Trigonal Re2STe3 from first principles

This crystal was derived from Mo2STe3 (P3m1; itself made from MoTe2 by substitution) by replacing Mo by Re.

Structure relaxed by rev-vdW-DF2 in the program VASP. Relaxed separately: rVV10 (Quantum ESPRESSO).

Computing times, on virtual CPUs of a shared server
Method | k-points | One run
rev-vdW-DF2 (VASP) | 12×12×3 | not given
rVV10 (Quantum ESPRESSO) | 12×12×3 | 2 min on 4 CPUs
rSCAN (GPAW) | 12×12×3 | not given
One run is the wall time to compute the 6-atom cell from scratch, at fixed geometry with those k-points, plus any analysis of its bands, orbitals and charges, which differs between methods.

A machine-learned potential finds that this structure, once disturbed, distorts and gains at least 97 meV per atom. The density of states is a broadened average over interpolated bands, and can be 20% or more from the value at the Fermi level itself. The formation energy's elemental references include the S8 molecule.

The crystal is trigonal (P3m1). Its primitive cell in fractional coordinates:
a, b, c = 3.474, 3.474, 13.241 Å; α, β, γ = 90°, 90°, 120°
S 0 0 0.129
Re 0.6667 0.3333 0.2294
Re 0 0 0.758
Te 0.6667 0.3333 0.6199
Te 0 0 0.3696
Te 0.6667 0.3333 0.8941

In rev-vdW-DF2 it is unstable against its elements.

Property | rev-vdW-DF2 | rVV10
Formation energy (eV/atom) | 0.102 | 0.199
Volume per atom (Å³) | 23.06 | 24.41
Density of states at E_F (states/eV per atom) | 1.02 | 1.11

It has no band gap in rev-vdW-DF2, and the states at the Fermi level are mainly Re d.